Crystal record: FeAs2F12 (I-42d)

The starting structure is that of MnAs2F12 (I-42d), with Mn replaced by Fe.

VASP relaxed the atoms and the lattice in PBE+U, with PBE PAW potentials (F, Fe_pv, As), a 520 eV cutoff, Gaussian smearing of 0.05 eV, U = 5.3 eV on Fe d and 4×4×4 k-points along the computed cell's own vectors. r2SCAN was run once at that geometry, with no U, from the same starting spins. The spins are collinear and spin–orbit coupling is left out, so no moment has an orbital part. An atom's moment is the part within a sphere round it, so the atoms' moments needn't add up to the cell's. In a test, such moments on V to Ni lay typically 0.2 to 0.4 μB from measured ordered moments. In a test, a search of spin orders like the one below ended with antiparallel spins for three in four known antiferromagnets, and with parallel ones for seven in eight ferromagnets.

Computing times, on virtual CPUs of a shared Intel Xeon server
Method | k-points | Work | Runs | Total CPU time
PBE+U (VASP) | 4×4×4 | 1 cell of 30 atoms, relaxed | 4 | 5.6 h
r2SCAN (VASP) | 4×4×4 | 1 cell of 30 atoms, fixed geometry | 1 | 3.8 h
A total includes any relaxation, mostly from another method's geometry, and further runs for band edges, spin states, other properties or references, whose cells and meshes can differ.

The PBE+U formation energy is against the pure elements, each relaxed by the same method but with no U on Fe. It includes the fitted corrections of Wang et al. (2021) that the Materials Project uses: −0.462 eV for each F and −2.256 eV for each Fe. In a test on known compounds, such values lay typically 0.05 eV per atom from measured enthalpies, and over 0.18 in one case of ten. It doesn't show whether the crystal is stable against other compounds.

The crystal is tetragonal (I-42d). Its 30-atom cell in POSCAR format:
FeAs2F12
1.0
-3.7975 3.7975 7.726
3.7975 -3.7975 7.726
3.7975 3.7975 -7.726
F Fe As
24 2 4
Direct
0.3703 0.2496 0.2061
0.0436 0.1642 0.7939
0.9142 0.2936 0.2939
0.8358 0.6297 0.8793
0.7504 0.9564 0.1207
0.7064 0.0004 0.6207
0.158 0.7708 0.6898
0.2292 0.919 0.3871
0.5319 0.842 0.6129
0.592 0.7819 0.1129
0.669 0.4792 0.8871
0.081 0.4681 0.3102
0.2181 0.331 0.8102
0.5208 0.408 0.1898
0.8035 0.5961 0.3316
0.4039 0.7354 0.2073
0.5281 0.1965 0.7927
0.9465 0.7781 0.2927
0.4854 0.6539 0.7073
0.2646 0.4719 0.6684
0.2219 0.5146 0.1684
0.3461 0.0535 0.8316
0.9996 0.6203 0.7061
0.3797 0.0858 0.3793
0.25 0.75 0.5
0.5 0.5 0
0.2817 0.2817 0
0.7183 0.7183 0
0.4683 0.9683 0.5
0.0317 0.5317 0.5

Spin moments in μB, in the same order of atoms:
PBE+U: 0.00 0.00 0.00 0.00 0.00 0.00 0.01 0.01 0.01 0.01 0.01 0.01 0.01 0.01 0.01 0.01 0.01 0.01 0.01 0.01 0.01 0.01 0.00 0.00 3.81 3.81 0.00 0.00 0.00 0.00
r2SCAN: 0.00 0.00 0.00 0.00 0.00 0.00 0.02 0.02 0.02 0.02 0.02 0.02 0.02 0.02 0.02 0.02 0.02 0.02 0.02 0.02 0.02 0.02 0.00 0.00 3.74 3.74 0.00 0.00 0.00 0.00

Property | Method and value
Net spin moment of the 30-atom cell | PBE+U gives 8.00 μB, r2SCAN gives 8.01 μB
Formation energy | PBE+U gives −2.467 eV/atom
Volume | PBE+U gives 14.86 Å³ per atom

In PBE+U the state given has parallel spins, and a gap at the computed k-points. Its spins started with sizes of 5 μB on Fe. The crystal was first relaxed from a start with parallel spins, and one other pattern of signs was then tried at that geometry. The first state is the one given. The other had antiparallel spins that cancel, and lay within 1 meV per atom of Fe of it, above or below. So small a difference leaves the true order open. The relaxation kept the symmetry of the atoms and their starting spins. Any distortions of under 0.02 Å were then averaged out.